Computed properties of Zr5CN4 (P-6m2)

This crystal was modelled from Nb5CN4 (P-6m2; itself made from NbN by substitution) by replacing Nb by Zr.

How was it computed?
We optimised the atoms and lattice with plane-wave r2SCAN in our DFT code, keeping the symmetry. For comparison we relaxed it with PBEsol (our DFT code).

Computing times, on virtual CPUs of a shared AMD EPYC server
Method | k-points | One run
r2SCAN (our DFT code) | 13×13×2 | 55 s on 1 CPU
PBEsol (our DFT code) | 13×13×2 | 32 s on 1 CPU
TM (VASP) | 13×13×2 | not given
SCAN (VASP) | 13×13×2 | not given
HSE06 (our DFT code) | 12×12×2 | 76 s on 4 CPUs
One run is the wall time to compute the 10-atom cell from scratch, at fixed geometry with those k-points, plus any analysis of its bands, orbitals and charges, which differs between methods.

The formation energy's elemental references include diamond-cubic C. The resistivity is only the part that phonons cause in a perfect, ordered crystal, by the Boltzmann equation with harmonic phonons and no thermal expansion. In tests, half of 74 compounds measured 1.1 to 2 times r2SCAN's value, or 1.2 to 2.1 times PBEsol's, in part from their defects. A quarter measured more, carbides often several times as much, and a few about a third less than was computed. With a mean free path under about 3 nm a real metal's resistivity begins to saturate. That is left out, and may be why PBEsol puts titanium's and vanadium's about 25% high. Vanadium's is 60% high in r2SCAN, which makes its coupling too strong. The mean over directions is the inverse of the mean conductivity, and is near a polycrystal's value.

Where are the atoms?
The crystal is hexagonal (P-6m2). Its primitive cell in extended XYZ format, in Å:
10
Lattice="3.1608 0 0 -1.5804 2.7373 0 0 0 14.5383" pbc="T T T"
C 0 0 0
N 0 0 2.963
N 0 0 5.82
N 0 0 8.718
N 0 0 11.576
Zr 0 1.825 1.439
Zr 0 1.825 4.361
Zr 0 1.825 7.269
Zr 0 1.825 10.177
Zr 0 1.825 13.099

What is known of its stability?
At 0 K, r2SCAN finds no imaginary vibration in a supercell of 500 atoms.

What does the calculation predict?
Property | r2SCAN | PBEsol
Formation energy (eV/atom) | −1.305 | −1.270
Volume per atom (Å³) | 12.58 | 12.29
Resistivity from phonons at 300 K (mean over directions), in μΩ cm | 92.5 | 62.6
Bulk modulus (GPa) | n/a | 230

It has no band gap in r2SCAN, and the states at the Fermi level are mainly Zr d. It has none in HSE06 either.